Crystal record: PdTaNbSe6 (Cm)

The starting structure is that of Ta2PdS6 (C2/m), with half of the Ta replaced by Nb and S replaced by Se in one ordered arrangement.

The geometry is from PBE+D3(BJ) (GPAW, 500 eV cutoff) under symmetry constraints.

Computing times, on virtual CPUs of a shared server
Method | k-points | One run
PBE+D3(BJ) (GPAW) | 10×10×10 | 11 min on 8 CPUs
One run is the wall time to compute the 9-atom cell from scratch, at fixed geometry with those k-points, plus any analysis of its bands, orbitals and charges, which differs between methods.

The density of states is a broadened average over interpolated bands, and can be 20% or more from the value at the Fermi level itself. The k-mesh alone can make changes of about 3% in the density of states, so its trend here is hardly resolved.

data_PdTaNbSe6
_symmetry_space_group_name_H-M 'Cm'
_symmetry_Int_Tables_number 8
_cell_length_a 12.257
_cell_length_b 3.344
_cell_length_c 10.309
_cell_angle_alpha 90
_cell_angle_beta 115.64
_cell_angle_gamma 90
loop_
_atom_site_label
_atom_site_fract_x
_atom_site_fract_y
_atom_site_fract_z
Se1 0.6572 0 0.5408
Se2 0.0019 0 0.2405
Se3 0.9986 0 0.7593
Se4 0.3431 0 0.4597
Se5 0.7772 0 0.8763
Se6 0.222 0 0.1233
Nb1 0.3223 0 0.7132
Pd1 0.9994 0 0.9991
Ta1 0.6783 0 0.2878

Property | PBE+D3(BJ)
Formation energy (eV/atom) | −0.684
Volume per atom (Å³) | 21.16
Density of states at E_F (states/eV per atom) | 0.19

It has no band gap in PBE+D3(BJ), and the states at the Fermi level are mainly Se p and Nb d.